Relaxed structures: La2YLuO6

Films of La2YLuO6 with (11-20) faces were cut to different thicknesses. Each has the bulk's composition, and bare surfaces. The in-plane lattice was held at the bulk's, and all atoms relaxed.

The (11-20) surface of La2YLuO6 (P3m1), 3.8 Å film, relaxed in PBE (VASP):
20
Lattice="12.0591 0 0 0 6.5784 0 0 0 14.899" pbc="T T F"
O 9.898 5.54 6.144
O 3.848 5.578 6.173
La 1.572 5.604 6.427
La 7.633 5.575 6.432
O 2.275 1.181 6.716
O 8.358 1.168 6.71
O 11.839 2.943 6.919
O 5.867 3.025 6.938
Y 4.505 1.157 7.02
Lu 10.53 1.12 7.086
Lu 10.53 4.41 7.813
Y 4.505 4.446 7.879
O 11.839 6.232 7.98
O 5.867 6.314 7.961
O 2.275 4.471 8.183
O 8.358 4.457 8.189
La 1.572 2.314 8.472
La 7.633 2.286 8.467
O 3.848 2.289 8.726
O 9.898 2.25 8.755

The (11-20) surface of La2YLuO6 (P3m1), 5.7 Å film, relaxed in PBE (VASP) (doubtful: the cell's symmetry or starting geometry may have kept it from a lower structure):
30
Lattice="12.0591 0 0 0 6.5784 0 0 0 16.798" pbc="T T F"
O 8.062 1.008 6.092
O 2.18 1.266 6.156
Lu 10.151 1.237 6.497
Y 4.29 1.436 6.455
La 7.748 5.367 6.532
La 1.777 5.648 6.533
O 10.143 5.705 6.566
O 4.076 5.875 6.578
O 11.565 2.962 6.948
O 5.833 3.253 6.853
O 9.52 1.462 8.399
O 3.822 1.973 8.399
La 7.255 2.023 8.399
La 1.23 2.196 8.399
O 8.528 4.164 8.399
O 2.409 4.386 8.399
Y 4.69 4.506 8.399
Lu 10.676 4.468 8.399
O 6.559 6.169 8.399
O 0.576 6.393 8.399
O 11.565 2.962 9.85
O 5.833 3.253 9.945
O 10.143 5.705 10.233
O 4.076 5.875 10.22
Lu 10.151 1.237 10.301
Y 4.29 1.436 10.343
La 7.748 5.367 10.266
La 1.777 5.648 10.265
O 2.18 1.266 10.642
O 8.062 1.008 10.706

The (11-20) surface of La2YLuO6 (P3m1), 7.6 Å film, relaxed in PBE (VASP):
40
Lattice="12.0591 0 0 0 6.5784 0 0 0 18.697" pbc="T T F"
O 3.91 5.597 6.327
La 7.706 5.614 6.354
O 10.015 5.584 6.396
La 1.605 5.653 6.362
O 2.32 1.209 6.485
O 8.398 1.176 6.511
Y 4.487 1.159 6.882
O 5.754 3.006 6.87
O 11.722 2.966 6.898
Lu 10.534 1.133 6.992
O 6.139 6.528 8.047
O 0.114 0.011 8.119
Lu 10.423 4.33 8.091
O 2.142 4.414 8.126
Y 4.425 4.391 8.067
O 8.197 4.355 8.12
La 7.446 2.149 8.388
La 1.42 2.195 8.405
O 3.911 2.167 8.703
O 9.924 2.146 8.755
O 9.924 5.435 9.942
O 3.911 5.457 9.994
La 7.446 5.439 10.309
La 1.42 5.484 10.292
Lu 10.423 1.041 10.606
O 2.142 1.125 10.571
Y 4.425 1.102 10.63
O 8.197 1.066 10.577
O 0.114 3.301 10.578
O 6.139 3.239 10.65
Lu 10.534 4.422 11.705
Y 4.487 4.448 11.815
O 5.754 6.295 11.827
O 11.722 6.255 11.799
O 2.32 4.498 12.212
O 8.398 4.465 12.186
La 7.706 2.325 12.343
O 10.015 2.295 12.301
La 1.605 2.364 12.335
O 3.91 2.307 12.37
